Relaxed structures: Ta2Pd9Ni

One point defect at a time was put into Ta2Pd9Ni: Ni vacancy; Ta-on-Ni antisite; Ni-on-Ta antisite. The perfect cell has 48 atoms. Its lattice was held, and the atoms relaxed.

Ta2Pd9Ni (P4/mmm), spin-polarized, relaxed in r2SCAN:
{"group": "P4/mmm", "cell": {"a": 3.911, "c": 11.633}, "sites": [["Ni", "1a", 0, 0, 0], ["Pd", "1c", 0.5, 0.5, 0], ["Pd", "2e", 0, 0.5, 0.5], ["Pd", "2h", 0.5, 0.5, 0.3349], ["Pd", "4i", 0, 0.5, 0.1673], ["Ta", "2g", 0, 0, 0.3222]]}

Ta2Pd9Ni (P4/mmm), spin-polarized, relaxed in PBEsol:
{"group": "P4/mmm", "cell": {"a": 3.888, "c": 11.552}, "sites": [["Ni", "1a", 0, 0, 0], ["Pd", "1c", 0.5, 0.5, 0], ["Pd", "2e", 0, 0.5, 0.5], ["Pd", "2h", 0.5, 0.5, 0.3339], ["Pd", "4i", 0, 0.5, 0.1664], ["Ta", "2g", 0, 0, 0.322]]}

A neutral Ni vacancy in Ta2Pd9Ni (P4/mmm), 48-atom cell, spin-polarized, relaxed in r2SCAN:
{"group": "I4/mmm", "cell": {"a": 7.821, "c": 23.265}, "sites": [["Ni", "2b", 0, 0, 0.5], ["Ni", "4c", 0, 0.5, 0], ["Pd", "8h", 0.2437, 0.2437, 0.5], ["Pd", "16m", 0.2491, 0.2491, 0.1674], ["Pd", "16n", 0, 0.2493, 0.0824], ["Pd", "16n", 0, 0.2495, 0.4155], ["Pd", "16n", 0, 0.2505, 0.2501], ["Ta", "4e", 0, 0, 0.1602], ["Ta", "4e", 0, 0, 0.3373], ["Ta", "8g", 0, 0.5, 0.16]]}

A neutral Ni vacancy in Ta2Pd9Ni (P4/mmm), 48-atom cell, spin-polarized, relaxed in PBEsol:
{"group": "I4/mmm", "cell": {"a": 7.776, "c": 23.104}, "sites": [["Ni", "2b", 0, 0, 0.5], ["Ni", "4c", 0, 0.5, 0], ["Pd", "8h", 0.2439, 0.2439, 0.5], ["Pd", "16m", 0.2494, 0.2494, 0.167], ["Pd", "16n", 0, 0.2499, 0.0819], ["Pd", "16n", 0, 0.2501, 0.4161], ["Pd", "16n", 0, 0.2504, 0.2499], ["Ta", "4e", 0, 0, 0.1597], ["Ta", "4e", 0, 0, 0.3382], ["Ta", "8g", 0, 0.5, 0.1604]]}

A neutral Ta-on-Ni antisite in Ta2Pd9Ni (P4/mmm), 48-atom cell, spin-polarized, relaxed in r2SCAN:
{"group": "I4/mmm", "cell": {"a": 7.821, "c": 23.265}, "sites": [["Ni", "2b", 0, 0, 0.5], ["Ni", "4c", 0, 0.5, 0], ["Pd", "8h", 0.2457, 0.2457, 0], ["Pd", "16m", 0.2497, 0.2497, 0.3324], ["Pd", "16n", 0, 0.2487, 0.0842], ["Pd", "16n", 0, 0.2499, 0.2499], ["Pd", "16n", 0, 0.2519, 0.4167], ["Ta", "2a", 0, 0, 0], ["Ta", "4e", 0, 0, 0.1627], ["Ta", "4e", 0, 0, 0.3402], ["Ta", "8g", 0, 0.5, 0.1632]]}

A neutral Ta-on-Ni antisite in Ta2Pd9Ni (P4/mmm), 48-atom cell, spin-polarized, relaxed in PBEsol:
{"group": "I4/mmm", "cell": {"a": 7.776, "c": 23.104}, "sites": [["Ni", "2b", 0, 0, 0.5], ["Ni", "4c", 0, 0.5, 0], ["Pd", "8h", 0.2467, 0.2467, 0], ["Pd", "16m", 0.2497, 0.2497, 0.3328], ["Pd", "16n", 0, 0.2493, 0.0839], ["Pd", "16n", 0, 0.2498, 0.2498], ["Pd", "16n", 0, 0.2516, 0.4171], ["Ta", "2a", 0, 0, 0], ["Ta", "4e", 0, 0, 0.1626], ["Ta", "4e", 0, 0, 0.3404], ["Ta", "8g", 0, 0.5, 0.1632]]}

A neutral Ni-on-Ta antisite in Ta2Pd9Ni (P4/mmm), 48-atom cell, spin-polarized, relaxed in r2SCAN:
{"group": "I4mm", "cell": {"a": 7.821, "c": 23.265}, "sites": [["Ni", "2a", 0, 0, 0.0009], ["Ni", "2a", 0, 0, 0.1628], ["Ni", "2a", 0, 0, 0.4999], ["Ni", "4b", 0, 0.5, 0.0014], ["Pd", "8c", 0.2482, 0.2482, 0.9999], ["Pd", "8c", 0.2483, 0.2483, 0.6673], ["Pd", "8c", 0.2497, 0.2497, 0.3328], ["Pd", "8d", 0, 0.2496, 0.5832], ["Pd", "8d", 0, 0.25, 0.4163], ["Pd", "8d", 0, 0.25, 0.7504], ["Pd", "8d", 0, 0.2505, 0.0845], ["Pd", "8d", 0, 0.2506, 0.9159], ["Pd", "8d", 0, 0.2507, 0.2502], ["Ta", "2a", 0, 0, 0.3376], ["Ta", "2a", 0, 0, 0.6618], ["Ta", "2a", 0, 0, 0.838], ["Ta", "4b", 0, 0.5, 0.1607], ["Ta", "4b", 0, 0.5, 0.3363]]}

A neutral Ni-on-Ta antisite in Ta2Pd9Ni (P4/mmm), 48-atom cell, spin-polarized, relaxed in PBEsol (doubtful):
{"group": "I4mm", "cell": {"a": 7.776, "c": 23.104}, "sites": [["Ni", "2a", 0, 0, 0.0006], ["Ni", "2a", 0, 0, 0.1616], ["Ni", "2a", 0, 0, 0.4999], ["Ni", "4b", 0, 0.5, 0.0025], ["Pd", "8c", 0.2487, 0.2487, 0], ["Pd", "8c", 0.2492, 0.2492, 0.6669], ["Pd", "8c", 0.25, 0.25, 0.8332], ["Pd", "8d", 0, 0.2491, 0.5828], ["Pd", "8d", 0, 0.2499, 0.7502], ["Pd", "8d", 0, 0.25, 0.4168], ["Pd", "8d", 0, 0.2501, 0.0837], ["Pd", "8d", 0, 0.2502, 0.2502], ["Pd", "8d", 0, 0.2504, 0.9165], ["Ta", "2a", 0, 0, 0.3379], ["Ta", "2a", 0, 0, 0.6619], ["Ta", "2a", 0, 0, 0.8381], ["Ta", "4b", 0, 0.5, 0.1604], ["Ta", "4b", 0, 0.5, 0.3366]]}
